Relaxed structures: PtBi2Se

Films of PtBi2Se with (11-20) faces were cut to different thicknesses. Each has the bulk's composition, and bare surfaces. Indices refer to the conventional cell of the ordered crystal (R-3m). The in-plane lattice was held at the bulk's, and all atoms relaxed.

PtBi2Se (R-3m), relaxed in PBEsol:
{"group": "R-3m", "cell": {"a": 3.965, "c": 21.778}, "sites": [["Bi", "6c", 0, 0, 0.2591], ["Pt", "3a", 0, 0, 0], ["Se", "3b", 0, 0, 0.5]]}

The (11-20) surface of PtBi2Se (R-3m), 4.0 Å film, relaxed in r2SCAN:
8
Lattice="7.6376 -0.0202 0 -2.0896 6.6267 0 0 0 14.9824" pbc="T T F"
Se 3.819 -0.01 6.343
Bi 1.273 2.178 6.656
Bi 4.275 4.429 6.656
Pt -1.045 3.313 7.426
Pt 0 0 7.556
Bi 5.32 1.115 8.326
Bi 0.228 5.491 8.326
Se 2.774 3.303 8.639

The (11-20) surface of PtBi2Se (R-3m), 4.0 Å film, relaxed in PBEsol:
8
Lattice="7.6118 -0.0001 0 -2.0652 6.5496 0 0 0 14.9824" pbc="T T F"
Se 3.806 0 6.307
Bi 1.312 2.135 6.68
Bi 4.234 4.414 6.68
Pt -1.033 3.275 7.382
Pt 0 0 7.601
Bi 5.267 1.139 8.303
Bi 0.28 5.41 8.303
Se 2.773 3.275 8.675

The (11-20) surface of PtBi2Se (R-3m), 5.9 Å film, relaxed in r2SCAN:
12
Lattice="7.6376 -0.0202 0 -2.0896 6.6267 0 0 0 16.9648" pbc="T T F"
Se 3.819 -0.01 6.281
Bi 1.067 1.691 6.604
Bi 4.481 4.916 6.604
Pt -1.045 3.313 7.125
Pt 0 0 8.482
Bi 5.139 1.309 8.482
Se 2.774 3.303 8.482
Bi 0.409 5.297 8.482
Pt -1.045 3.313 9.839
Bi 1.067 1.691 10.361
Bi 4.481 4.916 10.361
Se 3.819 -0.01 10.684

The (11-20) surface of PtBi2Se (R-3m), 5.9 Å film, relaxed in PBEsol:
12
Lattice="7.6118 -0.0001 0 -2.0652 6.5496 0 0 0 16.9648" pbc="T T F"
Se 3.806 0 6.282
Bi 1.093 1.674 6.625
Bi 4.453 4.876 6.625
Pt -1.033 3.275 7.133
Pt 0 0 8.482
Bi 5.117 1.312 8.482
Se 2.773 3.275 8.482
Bi 0.429 5.237 8.482
Pt -1.033 3.275 9.832
Bi 1.093 1.674 10.34
Bi 4.453 4.876 10.34
Se 3.806 0 10.682

The (11-20) surface of PtBi2Se (R-3m), 7.9 Å film, relaxed in r2SCAN:
16
Lattice="7.6376 -0.0202 0 -2.0896 6.6267 0 0 0 18.9473" pbc="T T F"
Se 3.819 -0.01 6.424
Bi 1.245 1.702 6.682
Pt -1.045 3.313 6.651
Bi 4.303 4.905 6.682
Pt 0 0 8.401
Bi 5.406 1.619 8.352
Se 2.774 3.303 8.396
Bi 0.142 4.988 8.352
Pt -1.045 3.313 10.546
Se 3.819 -0.01 10.552
Bi 1.187 1.674 10.596
Bi 4.362 4.932 10.596
Pt 0 0 12.296
Bi 5.347 1.591 12.265
Bi 0.201 5.015 12.265
Se 2.774 3.303 12.524

The (11-20) surface of PtBi2Se (R-3m), 7.9 Å film, relaxed in PBEsol:
16
Lattice="7.6118 -0.0001 0 -2.0652 6.5496 0 0 0 18.9473" pbc="T T F"
Se 3.806 0 6.383
Bi 1.215 1.666 6.741
Pt -1.033 3.275 6.734
Bi 4.331 4.884 6.741
Bi 5.333 1.559 8.344
Bi 0.213 4.99 8.344
Se 2.773 3.275 8.43
Pt 0 0 8.516
Pt -1.033 3.275 10.431
Se 3.806 0 10.518
Bi 1.246 1.716 10.603
Bi 4.301 4.834 10.603
Pt 0 0 12.213
Bi 5.364 1.609 12.207
Bi 0.183 4.941 12.207
Se 2.773 3.275 12.564
